Relaxed structures: W3Mo4

One point defect at a time was put into W3Mo4: Mo vacancy (site 1 of 2); Mo vacancy (site 2 of 2). The perfect cell has 35 atoms. Its lattice was held, and the atoms relaxed.

A neutral Mo vacancy (site 1 of 2) in W3Mo4 (I4/mmm), 35-atom cell, relaxed in r2SCAN:
{"group": "I4", "cell": {"a": 7.06, "c": 22.116}, "sites": [["Mo", "2a", 0, 0, 0.2285], ["Mo", "2a", 0, 0, 0.3714], ["Mo", "2a", 0, 0, 0.9427], ["Mo", "8c", 0.1001, 0.6997, 0.4424], ["Mo", "8c", 0.1002, 0.6998, 0.8717], ["Mo", "8c", 0.1006, 0.7019, 0.7282], ["Mo", "8c", 0.1034, 0.6984, 0.1573], ["W", "2a", 0, 0, 0.0861], ["W", "2a", 0, 0, 0.5151], ["W", "2a", 0, 0, 0.7988], ["W", "8c", 0.0983, 0.6992, 0.2992], ["W", "8c", 0.0988, 0.6992, 0.0148], ["W", "8c", 0.1003, 0.7023, 0.5864]]}

A neutral Mo vacancy (site 1 of 2) in W3Mo4 (I4/mmm), 35-atom cell, relaxed in PBEsol:
{"group": "I4", "cell": {"a": 7.018, "c": 21.997}, "sites": [["Mo", "2a", 0, 0, 0.3427], ["Mo", "2a", 0, 0, 0.6284], ["Mo", "2a", 0, 0, 0.7713], ["Mo", "8c", 0.1, 0.6998, 0.8423], ["Mo", "8c", 0.1001, 0.6999, 0.2717], ["Mo", "8c", 0.1005, 0.7021, 0.1281], ["Mo", "8c", 0.1029, 0.6983, 0.5574], ["W", "2a", 0, 0, 0.1989], ["W", "2a", 0, 0, 0.4863], ["W", "2a", 0, 0, 0.9149], ["W", "8c", 0.0984, 0.6991, 0.6992], ["W", "8c", 0.0988, 0.6991, 0.4148], ["W", "8c", 0.1002, 0.7025, 0.9866]]}

A neutral Mo vacancy (site 2 of 2) in W3Mo4 (I4/mmm), 35-atom cell, relaxed in r2SCAN:
{"group": "I4", "cell": {"a": 7.06, "c": 22.116}, "sites": [["Mo", "2a", 0, 0, 0.2294], ["Mo", "2a", 0, 0, 0.6575], ["Mo", "2a", 0, 0, 0.9425], ["Mo", "8c", 0.0986, 0.6992, 0.7293], ["Mo", "8c", 0.1002, 0.6996, 0.1572], ["Mo", "8c", 0.1005, 0.7019, 0.4421], ["Mo", "8c", 0.1036, 0.6984, 0.8714], ["W", "2a", 0, 0, 0.0858], ["W", "2a", 0, 0, 0.513], ["W", "2a", 0, 0, 0.8001], ["W", "8c", 0.0985, 0.6993, 0.0134], ["W", "8c", 0.1002, 0.6998, 0.5861], ["W", "8c", 0.1003, 0.7024, 0.3006]]}

A neutral Mo vacancy (site 2 of 2) in W3Mo4 (I4/mmm), 35-atom cell, relaxed in PBEsol:
{"group": "I4", "cell": {"a": 7.018, "c": 21.997}, "sites": [["Mo", "2a", 0, 0, 0.0577], ["Mo", "2a", 0, 0, 0.3423], ["Mo", "2a", 0, 0, 0.6293], ["Mo", "8c", 0.0986, 0.6991, 0.1293], ["Mo", "8c", 0.1001, 0.6998, 0.5572], ["Mo", "8c", 0.1004, 0.7021, 0.8419], ["Mo", "8c", 0.1031, 0.6982, 0.2714], ["W", "2a", 0, 0, 0.2003], ["W", "2a", 0, 0, 0.4857], ["W", "2a", 0, 0, 0.913], ["W", "8c", 0.0986, 0.6992, 0.4133], ["W", "8c", 0.1001, 0.6999, 0.9861], ["W", "8c", 0.1002, 0.7026, 0.7007]]}
